Crystal record: Sr3PtO4 (I4/mmm)

Sr3PtO4 was modelled from Ba3PtO4 (I4/mmm) by replacing Ba by Sr.

We optimised the atoms and lattice with plane-wave HSE06 in VASP, keeping the symmetry. For comparison we relaxed it with r2SCAN (VASP) and the machine-learned potential MACE-MPA-0.

Computing times, on virtual CPUs of a shared Intel Xeon server
Method | k-points | One run
HSE06 (VASP) | 4×4×4 | not given
r2SCAN (VASP) | 6×6×6 | not given
rSCAN (GPAW) | 6×6×6 | 10 min on 2 CPUs
MVS (VASP) | 6×6×6 | not given
MACE-MPA-0 | n/a | under 1 s on 1 CPU
One run is the wall time to compute the 8-atom cell from scratch, at fixed geometry with those k-points, plus any analysis of its bands, orbitals and charges, which differs between methods. Semilocal runs correct the energies, forces and stresses of HSE06 (VASP) for a coarse k-mesh, and a single run's time leaves them out.

A machine-learned potential finds that this structure, once disturbed, distorts and gains at least 10 meV per atom. Spin-orbit coupling is left out of the properties listed below, though the crystal holds Pt.

The crystal is tetragonal (I4/mmm). Its primitive cell in fractional coordinates:
a, b, c = 5.482, 5.482, 5.482 Å; α, β, γ = 111.91°, 111.91°, 104.7°
O 0.2673 0.2673 0.5347
O 0.7326 0.7326 0.4653
O 0.2673 0.7326 0
O 0.7326 0.2673 0
Sr 0 0 0
Sr 0.75 0.25 0.5
Sr 0.25 0.75 0.5
Pt 0.5 0.5 0

Property | HSE06 | r2SCAN | MACE-MPA-0
Band gap (eV) | 3.28 | 2.35 | n/a
Formation energy (eV/atom) | −2.217 | −2.382 | −2.235
Volume per atom (Å³) | 15.77 | 15.81 | 16.33
Bulk modulus (GPa) | n/a | n/a | 91
Harmonic-mean electron mass (m_e) | n/a | 0.770 | n/a
Shear modulus (GPa) | n/a | n/a | 27

In HSE06 the gap is indirect; the valence edge is mainly Pt d and O p.

At 0 K, PBEsol in the program VASP finds no imaginary vibration at the zone centre, though MACE-MPA-0 finds it unstable, with imaginary vibration at the zone centre (down to 54i cm⁻¹).